Orthorhombic V2Al from first principles

The starting structure is a calculated one from the Alexandria database (agm005540466).

Method
Our DFT code relaxed the cell in r2SCAN, with our DFT code's soft PAW datasets, plane waves to 500 eV, Gaussian smearing of 0.1 eV. A copy was also relaxed with the hybrid HSE06 (our DFT code).

Computing times, on virtual CPUs of a shared AMD EPYC server
Method | k-points | One run
r2SCAN (our DFT code) | 9×9×8 | 49 s on 1 CPU
SCAN+rVV10 (VASP) | 9×9×8 | not given
r2SCAN+D3(BJ) (our DFT code) | 9×9×8 | 30 s on 1 CPU
HSE06 (our DFT code) | 7×7×7 | 66 s on 2 CPUs
One run is the wall time to compute the 6-atom cell from scratch, at fixed geometry with those k-points, plus any analysis of its bands, orbitals and charges, which differs between methods.

The plasma energy is the unscreened one, from the bands' slopes on the Fermi surface, which was sampled on a fine grid of its own, and not on the k-mesh. It is not the plasmon's energy, which is shifted by transitions between bands. Among metals that have been measured, Drude fits to optical data mostly come within 10% of such values for simple and noble metals. They are up to about 40% lower for transition metals and their compounds, and lower still for strongly correlated ones. The mean over directions is a root mean square. The resistivity is only the part that phonons cause in a perfect, ordered crystal, by the Boltzmann equation with harmonic phonons and no thermal expansion. In tests, half of 74 compounds measured 1.1 to 2 times r2SCAN's value, or 1.2 to 2.1 times PBEsol's, in part from their defects. A quarter measured more, carbides often several times as much, and a few about a third less than was computed. With a mean free path under about 3 nm a real metal's resistivity begins to saturate. That is left out, and may be why PBEsol puts titanium's and vanadium's about 25% high. Vanadium's is 60% high in r2SCAN, which makes its coupling too strong. The mean over directions is the inverse of the mean conductivity, and is near a polycrystal's value. HSE06 tends to make a metal's bands too wide and its moments too large, so a GGA is often nearer to measurement.

Structure
data_V2Al
_symmetry_space_group_name_H-M 'Cmcm'
_symmetry_Int_Tables_number 63
_cell_length_a 4.251
_cell_length_b 9.386
_cell_length_c 4.161
_cell_angle_alpha 90
_cell_angle_beta 90
_cell_angle_gamma 90
loop_
_atom_site_label
_atom_site_fract_x
_atom_site_fract_y
_atom_site_fract_z
Al1 0 0.588 0.25
V1 0 0.0914 0.75
V2 0 0.2458 0.25

Stability
At 0 K, r2SCAN finds no imaginary vibration in a supercell of 288 atoms, though HSE06 finds it unstable, with imaginary vibration at the zone centre (down to 127i cm⁻¹).

Properties
Method | Formation energy (eV/atom) | Volume per atom (Å³) | Resistivity from phonons at 300 K (mean over directions), in μΩ cm | Drude plasma energy (mean over directions), in eV
r2SCAN | −0.200 | 13.83 | 65.2 | 2.94
HSE06 | −0.240 | 13.68 | n/a | n/a

It has no band gap in r2SCAN, and the states at the Fermi level are mainly V d. It has none in HSE06 either.